Crystal record: Ir2MgAl (P4/mmm)

Ir2MgAl was modelled from Ir2ZnAl (P4/mmm) by replacing Zn by Mg.

Method
Structure relaxed by r2SCAN in our DFT code. Also run on that structure: PBEsol+SOC (VASP). Relaxed separately: the hybrid HSE06 (our DFT code) and PBEsol (our DFT code).

Computing times, on virtual CPUs of a shared AMD EPYC server
Method | k-points | One run
r2SCAN (our DFT code) | 13×13×7 | 22 s on 1 CPU
r2SCAN (VASP) | 13×13×7 | not given
PBEsol (our DFT code) | 13×13×7 | 14 s on 1 CPU
PBEsol+SOC (VASP) | 13×13×7 | not given
r2SCAN (our DFT code, second run) | 13×13×7 | 18 s on 1 CPU
HSE03 (our DFT code) | 11×11×6 | 53 s on 4 CPUs
HSE06 (our DFT code) | 11×11×6 | 34 s on 4 CPUs
RPA@PBEsol (VASP) | n/a | not given
One run is the wall time to compute the 4-atom cell from scratch, at fixed geometry with those k-points, plus any analysis of its bands, orbitals and charges, which differs between methods. The RPA's time for a cell covers about twenty starts of its program, on the primitive cell and several k-meshes, which count as one run.

The Fermi velocity is from interpolated bands, which at times puts it 10 to 20% too low. HSE06 tends to make a metal's bands too wide and its moments too large, so a GGA is often nearer to measurement. The density of states is a broadened average over interpolated bands, and can be 20% or more from the value at the Fermi level itself.

Structure
The crystal is tetragonal (P4/mmm). Its primitive cell in extended XYZ format, in Å:
4
Lattice="3.0235 0 0 0 3.0235 0 0 0 6.1283" pbc="T T T"
Al 1.512 1.512 3.064
Mg 1.512 1.512 0
Ir 0 0 1.617
Ir 0 0 4.511

Properties
Formation energy (eV/atom): r2SCAN gives −0.764, HSE06 gives −0.865, PBEsol gives −0.646
Volume per atom (Å³): r2SCAN gives 14.01, HSE06 gives 13.90, PBEsol gives 13.94
Bulk modulus (GPa): HSE06 gives 199, PBEsol gives 193
Density of states at E_F (states/eV per atom): r2SCAN gives 0.25, HSE06 gives 0.19, PBEsol gives 0.31, PBEsol+SOC gives 0.41
Shear modulus (GPa): HSE06 gives 122, PBEsol gives 110
Debye temperature from elasticity (K): HSE06 gives 421, PBEsol gives 401
Highest phonon at Γ (cm⁻¹): r2SCAN gives 392, HSE06 gives 394, PBEsol gives 388
Mean Fermi velocity (10⁵ m/s): r2SCAN gives 9.5, HSE06 gives 11.3, PBEsol gives 7.9

It has no band gap in r2SCAN, and the states at the Fermi level are mainly Ir d. It has none in HSE03 or HSE06 either.

Stability
At 0 K, r2SCAN finds no imaginary vibration at the zone centre. The RPA's numerical error is about 5 meV per atom in a crystal with a clear gap and 15 in one without (40 in a magnetic metal), or at times three times that, so it doesn't resolve smaller differences. In RPA@PBEsol (VASP), at the r2SCAN geometry and so with some strain energy, this crystal's formation energy from the elements is −0.688 eV/atom.